Relaxed structures: ScGaNb2O8

In ScGaNb2O8, a fraction x of the Sc atoms was replaced by Al. Every composition used one cell of 24 atoms with 2 of these sites, and the atoms and the lattice relaxed.

ScAlGa2Nb4O16 (P1), relaxed in PBEsol (VASP):
24
Lattice="-0.005 -4.6403 -0.0159 -0.0116 -0.0006 5.5724 -9.9201 -0.0659 -0.041" pbc="T T T"
O -7.092 -3.661 0.635
O -2.115 -3.568 0.635
O -5.375 -1.089 0.598
O -0.313 -1.055 0.691
Ga -3.746 -4.66 0.911
Al -8.667 -0.064 0.882
Nb -6.236 -2.36 1.701
Nb -1.212 -2.342 1.741
O -9.527 -3.516 2.1
O -4.598 -3.378 2.101
O -7.856 -1.308 2.088
O -2.848 -1.24 2.143
O -7.04 -3.421 3.376
O -2.147 -3.318 3.354
O -0.357 -1.373 3.396
O -5.388 -1.284 3.36
Nb -8.644 -2.394 3.767
Nb -3.774 -2.316 3.756
Sc -1.245 -4.645 4.579
Ga -6.211 -0.046 4.625
O -4.602 -3.605 4.889
O -7.86 -1.099 4.926
O -9.432 -3.623 4.97
O -2.956 -1.117 4.959

AlGaNb2O8 (P-1), relaxed in PBEsol (VASP):
{"group": "P-1", "cell": {"a": 4.572, "b": 5.511, "c": 9.823, "alpha": 89.9, "beta": 88.78, "gamma": 89.95}, "sites": [["Al", "2i", 0.0002, 0.1591, 0.8758], ["Ga", "2i", 0.0007, 0.8365, 0.6257], ["Nb", "2i", 0.4979, 0.3173, 0.6281], ["Nb", "2i", 0.4992, 0.6867, 0.8778], ["O", "2i", 0.2216, 0.1128, 0.0366], ["O", "2i", 0.2255, 0.8806, 0.2826], ["O", "2i", 0.2269, 0.8941, 0.7926], ["O", "2i", 0.231, 0.1122, 0.5388], ["O", "2i", 0.2641, 0.3848, 0.7938], ["O", "2i", 0.2677, 0.6185, 0.0428], ["O", "2i", 0.2717, 0.6123, 0.5399], ["O", "2i", 0.2758, 0.3839, 0.2892]]}
